Computed properties of PbGe2Si5 (I-42m)

PbGe2Si5 was built from SnGe2Si5 (I-42m; itself made from Si by substitution) by replacing Sn by Pb.

The geometry is from HSE06 (our DFT code, 420 eV cutoff) under symmetry constraints. Single-point runs followed with GLLB-SC (GPAW). Values from r2SCAN (our DFT code) and the machine-learned potential PET-OMAD-S follow a separate relaxation.

Computing times, on virtual CPUs of a shared AMD EPYC server
Method | k-points | One run
HSE06 (our DFT code) | 6×6×6 | 54 s on 4 CPUs
r2SCAN (our DFT code) | 6×6×6 | 46 s on 1 CPU
GLLB-SC (GPAW) | 6×6×6 | not given
MN15-L (VASP) | 6×6×6 | not given
r2SCAN50 (our DFT code) | 3×3×3 | 96 s on 1 CPU
PET-OMAD-S | n/a | under 1 s on 1 CPU
One run is the wall time to compute the 8-atom cell from scratch, at fixed geometry with those k-points, plus any analysis of its bands, orbitals and charges, which differs between methods. Semilocal runs correct the energies, forces and stresses of r2SCAN50 (our DFT code) for a coarse k-mesh, and a single run's time leaves them out.

Spin-orbit coupling is left out of the properties listed below, though the crystal holds Pb.

Property | Method and value
Band gap (eV) | HSE06 gives 0.72, r2SCAN gives 0.38, GLLB-SC gives 0.46
Formation energy (eV/atom) | HSE06 gives 0.149, r2SCAN gives 0.140, PET-OMAD-S gives 0.145
Volume per atom (Å³) | HSE06 gives 22.72, r2SCAN gives 22.76, PET-OMAD-S gives 22.60
Bulk modulus (GPa) | PET-OMAD-S gives 71
Harmonic-mean electron mass (m_e) | r2SCAN gives 0.236, GLLB-SC gives 0.242
Harmonic-mean hole mass (m_e) | r2SCAN gives 0.15, GLLB-SC gives 0.16
Shear modulus (GPa) | PET-OMAD-S gives 38
Debye temperature from elasticity (K) | PET-OMAD-S gives 339
Highest TO phonon at Γ (cm⁻¹) | HSE06 gives 495, r2SCAN gives 485, PET-OMAD-S gives 473

In HSE06 the gap is indirect. r2SCAN50 typically makes a semiconductor's gap 2.2 eV too wide. The hybrid r2SCAN50 in our DFT code disagrees on the band gap, giving 2.56 eV. The tight-binding model GFN1-xTB disagrees on the band gap, giving 0.00 eV.

At 0 K, HSE06 finds no imaginary vibration at the zone centre. In HSE06 it is unstable against its elements.

Tetragonal, I-42m (No. 121), with a = 5.672 Å, c = 11.300 Å
Si 8i (0.270, 0.270, 0.3705), 2a (0, 0, 0)
Ge 4d (0, 1/2, 1/4)
Pb 2b (0, 0, 1/2)